Relaxed structures: InGa5PAs5

In InGa5PAs5, one Ga atom in 10 (site 4 of 5) was replaced by Al, Zn or Cd. All runs used one cell of 24 atoms, in which the atoms and the lattice relaxed.

InGa5PAs5 (Pm), relaxed in r2SCAN+D3(BJ):
{"group": "Pm", "cell": {"a": 6.962, "b": 4.016, "c": 9.826, "beta": 90.13}, "sites": [["As", "1a", 0.0008, 0, 0.7386], ["As", "1a", 0.347, 0, 0.086], ["As", "1a", 0.6652, 0, 0.4179], ["As", "1b", 0.1664, 0.5, 0.412], ["As", "1b", 0.5019, 0.5, 0.7516], ["Ga", "1a", 0.3354, 0, 0.3331], ["Ga", "1a", 0.6655, 0, 0.6656], ["Ga", "1b", 0.17, 0.5, 0.6616], ["Ga", "1b", 0.5066, 0.5, 0.0028], ["Ga", "1b", 0.829, 0.5, 0.3336], ["In", "1a", 0.9937, 0, 0.0034], ["P", "1b", 0.8183, 0.5, 0.0937]]}

InGa5PAs5 (Pm), relaxed in HSE06:
{"group": "Pm", "cell": {"a": 7.009, "b": 4.043, "c": 9.902, "beta": 90.13}, "sites": [["As", "1a", 0.1664, 0, 0.4123], ["As", "1a", 0.5017, 0, 0.7515], ["As", "1b", 0.0005, 0.5, 0.7394], ["As", "1b", 0.3464, 0.5, 0.086], ["As", "1b", 0.6655, 0.5, 0.4176], ["Ga", "1a", 0.1696, 0, 0.6619], ["Ga", "1a", 0.5067, 0, 0.0029], ["Ga", "1a", 0.8294, 0, 0.3331], ["Ga", "1b", 0.3355, 0.5, 0.3332], ["Ga", "1b", 0.6655, 0.5, 0.6654], ["In", "1b", 0.9936, 0.5, 0.0035], ["P", "1a", 0.8192, 0, 0.0931]]}

Al substituting for Ga (site 4 of 5) in InGa5PAs5 (Pm), 1 in 10, relaxed in r2SCAN:
24
Lattice="6.9967 -4.0362 0.0069 -6.9967 -4.0362 -0.0069 -0.0098 -4.0362 -9.8724" pbc="T T T"
Ga 3.44 -10.091 -9.84
In -6.964 -8.074 -9.845
In 0.033 -8.071 -9.838
Ga 3.438 -6.054 -9.84
As -2.439 -8.073 -9.026
As 4.558 -8.072 -9.019
P 1.26 -10.091 -8.948
P 1.26 -6.054 -8.947
Ga -2.354 -8.072 -6.587
Ga 4.643 -8.073 -6.58
Ga -5.807 -6.054 -6.587
Ga 1.189 -6.054 -6.58
As -1.17 -6.054 -5.804
As 5.826 -6.054 -5.799
As 2.336 -8.073 -5.745
As 2.336 -4.036 -5.745
Al -1.189 -6.054 -3.34
Ga 5.809 -6.054 -3.333
Ga -4.659 -4.039 -3.305
Ga 2.338 -4.034 -3.298
As -0.007 -8.071 -2.581
As -0.007 -4.038 -2.581
As -3.509 -6.054 -2.455
As 3.484 -6.054 -2.449

Al substituting for Ga (site 4 of 5) in InGa5PAs5 (Pm), 1 in 10, relaxed in PBEsol:
24
Lattice="6.9836 -4.03 0.0057 -6.9836 -4.03 -0.0057 -0.008 -4.03 -9.8497" pbc="T T T"
Ga 3.435 -10.075 -9.82
In -6.948 -8.061 -9.82
In 0.036 -8.059 -9.814
Ga 3.432 -6.045 -9.819
As -2.432 -8.061 -9.007
As 4.552 -8.059 -9.001
P 1.257 -10.075 -8.93
P 1.257 -6.045 -8.927
Ga -2.347 -8.06 -6.571
Ga 4.637 -8.06 -6.565
Ga -5.795 -6.045 -6.572
Ga 1.188 -6.045 -6.566
As -1.165 -6.045 -5.793
As 5.818 -6.045 -5.786
As 2.333 -8.06 -5.733
As 2.333 -4.03 -5.733
Al -1.187 -6.045 -3.33
Ga 5.797 -6.045 -3.324
Ga -4.649 -4.032 -3.296
Ga 2.335 -4.028 -3.291
As -0.005 -8.06 -2.572
As -0.005 -4.03 -2.572
As -3.505 -6.045 -2.448
As 3.478 -6.045 -2.445

Al substituting for Ga (site 4 of 5) in InGa5PAs5 (Pm), 1 in 10, relaxed in r2SCAN+D3(BJ):
24
Lattice="6.9635 -4.017 0.0069 -6.9635 -4.017 -0.0069 -0.0098 -4.017 -9.8253" pbc="T T T"
Ga 3.425 -10.042 -9.795
In -6.931 -8.035 -9.799
In 0.033 -8.033 -9.792
Ga 3.422 -6.025 -9.795
As -2.428 -8.035 -8.984
As 4.536 -8.033 -8.977
P 1.254 -10.042 -8.904
P 1.254 -6.025 -8.903
Ga -2.342 -8.033 -6.556
Ga -5.78 -6.025 -6.554
Ga 4.622 -8.034 -6.549
Ga 1.183 -6.025 -6.547
As -1.164 -6.025 -5.777
As 5.799 -6.025 -5.771
As 2.326 -8.034 -5.716
As 2.326 -4.017 -5.716
Al -1.184 -6.025 -3.324
Ga 5.78 -6.025 -3.317
Ga -4.637 -4.02 -3.288
Ga 2.327 -4.014 -3.281
As -0.007 -8.032 -2.569
As -0.007 -4.019 -2.569
As -3.493 -6.025 -2.443
As 3.467 -6.025 -2.437

Al substituting for Ga (site 4 of 5) in InGa5PAs5 (Pm), 1 in 10, relaxed in HSE06:
24
Lattice="7.0093 -4.0435 0.0067 -7.0093 -4.0435 -0.0067 -0.0095 -4.0435 -9.8999" pbc="T T T"
Ga 3.447 -10.109 -9.869
In -6.976 -8.087 -9.872
In 0.033 -8.087 -9.865
Ga 3.445 -6.065 -9.868
As -2.439 -8.088 -9.05
P 1.258 -10.109 -8.978
As 4.57 -8.087 -9.044
P 1.257 -6.065 -8.978
Ga -2.357 -8.086 -6.603
Ga 4.652 -8.088 -6.596
Ga -5.819 -6.065 -6.609
Ga 1.19 -6.065 -6.602
As 2.339 -8.087 -5.763
As -1.171 -6.065 -5.816
As 5.838 -6.065 -5.812
As 2.339 -4.043 -5.763
Al -1.189 -6.065 -3.347
Ga 5.82 -6.065 -3.34
Ga -4.667 -4.046 -3.315
Ga 2.342 -4.042 -3.309
As -0.006 -8.084 -2.581
As -0.006 -4.047 -2.581
As -3.514 -6.065 -2.463
As 3.491 -6.065 -2.457

Zn substituting for Ga (site 4 of 5) in InGa5PAs5 (Pm), 1 in 10, relaxed in r2SCAN:
24
Lattice="6.9706 -4.024 0.009 -6.9706 -4.024 -0.009 -0.0126 -4.024 -9.9156" pbc="T T T"
Ga 3.425 -10.06 -9.895
In -6.935 -8.058 -9.917
In 0.036 -8.038 -9.908
As -2.436 -8.057 -9.067
As 4.535 -8.039 -9.058
P 1.249 -10.06 -8.978
P 1.256 -6.036 -8.962
Ga -2.335 -8.032 -6.631
Ga -5.786 -6.036 -6.618
Ga 1.166 -6.036 -6.606
Ga -2.335 -4.04 -6.631
As 2.33 -8.047 -5.751
As -1.169 -6.036 -5.812
As 5.799 -6.036 -5.808
As 2.33 -4.025 -5.751
Zn -1.196 -6.036 -3.382
Ga 5.817 -6.036 -3.333
Ga -4.652 -4.047 -3.308
Ga 2.319 -4.001 -3.299
As -0.017 -8.027 -2.585
As -0.017 -4.045 -2.585
As -3.484 -6.036 -2.461
As 3.472 -6.036 -2.461
Ga 3.421 -2.012 -0.002

Zn substituting for Ga (site 4 of 5) in InGa5PAs5 (Pm), 1 in 10, relaxed in PBEsol:
24
Lattice="6.9704 -4.0137 0.0143 -6.9704 -4.0137 -0.0143 -0.0202 -4.0137 -9.8593" pbc="T T T"
In -6.94 -8.037 -9.865
In 0.03 -8.018 -9.851
Ga 3.415 -10.034 -9.837
As -2.437 -8.035 -9.023
As 4.533 -8.019 -9.009
P 1.24 -10.034 -8.934
P 1.247 -6.021 -8.919
Ga -2.338 -8.011 -6.587
Ga -5.792 -6.021 -6.584
Ga 1.161 -6.021 -6.565
Ga -2.338 -4.03 -6.587
As -1.168 -6.021 -5.774
As 5.798 -6.021 -5.771
As 2.327 -8.026 -5.721
As 2.327 -4.015 -5.721
Zn -1.207 -6.021 -3.349
Ga 5.813 -6.021 -3.298
Ga -4.659 -4.04 -3.284
Ga 2.311 -3.987 -3.269
As -0.024 -7.996 -2.581
As -0.024 -4.045 -2.581
As -3.476 -6.021 -2.459
As 3.469 -6.021 -2.451
Ga 3.42 -2.007 0.003

Zn substituting for Ga (site 4 of 5) in InGa5PAs5 (Pm), 1 in 10, relaxed in r2SCAN+D3(BJ):
24
Lattice="6.9334 -4.0027 0.0086 -6.9334 -4.0027 -0.0086 -0.012 -4.0027 -9.8665" pbc="T T T"
In -6.897 -8.016 -9.869
In 0.037 -7.995 -9.86
Ga 3.407 -10.007 -9.848
As -2.422 -8.014 -9.022
As 4.511 -7.997 -9.014
P 1.242 -10.007 -8.932
P 1.251 -6.004 -8.917
Ga -2.322 -7.99 -6.598
Ga -5.755 -6.004 -6.583
Ga 1.161 -6.004 -6.572
Ga -2.322 -4.018 -6.598
As -1.162 -6.004 -5.782
As 5.768 -6.004 -5.779
As 2.318 -8.004 -5.722
As 2.318 -4.004 -5.722
Zn -1.192 -6.004 -3.366
Ga 5.785 -6.004 -3.317
Ga -4.626 -4.025 -3.291
Ga 2.307 -3.981 -3.283
As -0.018 -7.983 -2.574
As -0.018 -4.025 -2.574
As -3.463 -6.004 -2.449
As 3.454 -6.004 -2.449
Ga 3.404 -2.001 -0.004

Zn substituting for Ga (site 4 of 5) in InGa5PAs5 (Pm), 1 in 10, relaxed in HSE06:
24
Lattice="7.0081 -4.0333 0.0168 -7.0081 -4.0333 -0.0168 -0.0238 -4.0333 -9.9102" pbc="T T T"
Ga 3.431 -10.083 -9.882
In -6.982 -8.077 -9.911
In 0.026 -8.056 -9.895
Ga 3.415 -6.05 -9.9
As -2.454 -8.075 -9.072
As 4.554 -8.058 -9.055
P 1.24 -10.083 -8.984
P 1.247 -6.05 -8.968
Ga -2.354 -8.051 -6.622
Ga -5.826 -6.05 -6.622
Ga 1.166 -6.05 -6.599
Ga -2.354 -4.049 -6.622
As 2.336 -8.066 -5.754
As -1.177 -6.05 -5.822
As 5.827 -6.05 -5.801
As 2.336 -4.034 -5.754
Zn -1.211 -6.05 -3.367
Ga 5.842 -6.05 -3.316
Ga -4.686 -4.06 -3.305
Ga 2.322 -4.007 -3.288
As -0.016 -8.049 -2.584
As -0.016 -4.051 -2.584
As -3.506 -6.05 -2.468
As 3.488 -6.05 -2.463

Cd substituting for Ga (site 4 of 5) in InGa5PAs5 (Pm), 1 in 10, relaxed in r2SCAN:
24
Lattice="7.0146 -4.048 0.0009 -7.0146 -4.048 -0.0009 -0.0013 -4.048 -9.9745" pbc="T T T"
Ga 3.454 -10.12 -9.95
Ga 3.42 -6.072 -9.966
In 0.051 -8.076 -9.918
In 0.051 -4.068 -9.918
As -2.448 -8.114 -9.14
As 4.566 -8.078 -9.139
P 1.27 -10.12 -9.028
P 1.286 -6.072 -8.993
Ga -2.353 -8.099 -6.694
Ga 4.662 -8.093 -6.693
Ga -5.813 -6.072 -6.645
Ga 1.205 -6.072 -6.646
As -1.165 -6.072 -5.998
As 5.846 -6.072 -5.857
As 2.357 -8.098 -5.792
As 2.357 -4.046 -5.792
Cd -1.212 -6.072 -3.425
Ga 5.847 -6.072 -3.368
Ga -4.672 -4.057 -3.333
Ga 2.343 -4.039 -3.333
As 0.042 -8.165 -2.541
As 3.499 -6.072 -2.477
As 0.042 -3.979 -2.541
As -3.61 -6.072 -2.428

Cd substituting for Ga (site 4 of 5) in InGa5PAs5 (Pm), 1 in 10, relaxed in PBEsol:
24
Lattice="6.9939 -4.038 -0.0001 -6.9939 -4.038 0.0001 0.0002 -4.038 -9.9497" pbc="T T T"
Ga 3.445 -10.095 -9.928
In 0.054 -8.056 -9.894
Ga 3.411 -6.057 -9.948
In 0.054 -4.058 -9.894
As -2.438 -8.094 -9.118
As 4.556 -8.058 -9.118
P 1.265 -10.095 -9.007
P 1.283 -6.057 -8.973
Ga -2.344 -8.08 -6.676
Ga 4.649 -8.072 -6.676
Ga -5.796 -6.057 -6.629
Ga 1.203 -6.057 -6.63
As -1.16 -6.057 -5.974
As 2.35 -8.078 -5.778
As 5.83 -6.057 -5.84
As 2.35 -4.036 -5.778
Cd -1.208 -6.057 -3.416
Ga 5.831 -6.057 -3.356
Ga -4.659 -4.047 -3.323
Ga 2.335 -4.029 -3.323
As 0.036 -8.134 -2.535
As 3.49 -6.057 -2.471
As 0.036 -3.98 -2.535
As -3.59 -6.057 -2.428

Cd substituting for Ga (site 4 of 5) in InGa5PAs5 (Pm), 1 in 10, relaxed in r2SCAN+D3(BJ):
24
Lattice="6.9798 -4.0274 0.0015 -6.9798 -4.0274 -0.0015 -0.0021 -4.0274 -9.9272" pbc="T T T"
Ga 3.436 -10.069 -9.904
In 0.05 -8.035 -9.871
Ga 3.403 -6.041 -9.921
In 0.05 -4.047 -9.871
As -2.437 -8.073 -9.097
As 4.543 -8.037 -9.096
P 1.263 -10.069 -8.984
P 1.28 -6.041 -8.948
Ga -2.342 -8.059 -6.662
Ga 4.638 -8.051 -6.661
Ga -5.785 -6.041 -6.612
Ga 1.2 -6.041 -6.611
As -1.16 -6.041 -5.972
As 2.345 -8.057 -5.763
As 5.817 -6.041 -5.828
As 2.345 -4.025 -5.763
Cd -1.207 -6.041 -3.411
Ga 5.816 -6.041 -3.352
Ga -4.648 -4.035 -3.318
Ga 2.332 -4.02 -3.316
As 0.04 -8.123 -2.53
As 3.482 -6.041 -2.464
As 0.04 -3.96 -2.53
As -3.593 -6.041 -2.418
